Crystal record: Zr3Ta3Pb4 (Amm2)

The starting structure is that of Ta3Ga2 (P4/mbm), with half of the Ta replaced by Zr and Ga replaced by Pb in one ordered arrangement.

Method
GPAW relaxed the cell in PBE, with GPAW's PBE PAW data sets, plane waves to 550 eV, Gaussian smearing of 0.1 eV. That geometry also served for r2SCAN (VASP). A copy was also relaxed with the machine-learned potential PET-OMat-S.

Computing times, on virtual CPUs of a shared server
Method | k-points | One run
PBE (GPAW) | 8×4×4 | 2.8 min on 6 CPUs
r2SCAN (VASP) | 8×4×4 | not given
PET-OMat-S | n/a | under 1 s on 1 CPU
One run is the wall time to compute the 10-atom cell from scratch, at fixed geometry with those k-points, plus any analysis of its bands, orbitals and charges, which differs between methods.

A machine-learned potential finds that this structure, once disturbed, distorts and gains at least 23 meV per atom. The density of states is a broadened average over interpolated bands, and can be 20% or more from the value at the Fermi level itself.

Structure
The crystal is orthorhombic (Amm2). Its primitive cell in JSON:
{"lattice_angstrom": [[3.6815, 0.0, 0.0], [0.0, 5.4774, 5.5537], [0.0, -5.4774, 5.5537]], "species": ["Zr", "Zr", "Zr", "Ta", "Ta", "Ta", "Pb", "Pb", "Pb", "Pb"], "fractional": [[0.5, 0.1511, 0.1511], [0.0, 0.9978, 0.5021], [0.0, 0.5021, 0.9978], [0.5, 0.355, 0.6466], [0.5, 0.8486, 0.8486], [0.5, 0.6466, 0.355], [0.0, 0.1477, 0.8478], [0.0, 0.3553, 0.3553], [0.0, 0.648, 0.648], [0.0, 0.8478, 0.1477]]}

Stability
At 0 K, PET-OMat-S finds a vibration that is very soft or unstable. In PBE it is unstable against its elements.

Properties
Property | Method and value
Formation energy (eV/atom) | PBE gives 0.272, PET-OMat-S gives 0.318
Volume per atom (Å³) | PBE gives 22.40, PET-OMat-S gives 22.52
Density of states at E_F (states/eV per atom) | PBE gives 0.55, r2SCAN gives 0.49

It has no band gap in PBE, and the states at the Fermi level are mainly Ta d and Zr d. In Quantum ESPRESSO, PBE gives a formation energy of 0.318 eV/atom.